Relaxed structures: Ni

Films of Ni with (111) faces were cut to different thicknesses. Each has the bulk's composition, and bare surfaces. The in-plane lattice was held at the bulk's, and all atoms relaxed.

The (111) surface of Ni (Fm-3m), 16.0 Å film, spin-polarized, relaxed in PBEsol (VASP):
8
Lattice="2.4479 0 0 -1.224 2.12 0 0 0 26.9888" pbc="T T F"
Ni 1.224 0.707 6.527
Ni 0 1.413 8.499
Ni 0 0 10.495
Ni 1.224 0.707 12.494
Ni 0 1.413 14.494
Ni 0 0 16.494
Ni 1.224 0.707 18.49
Ni 0 1.413 20.462
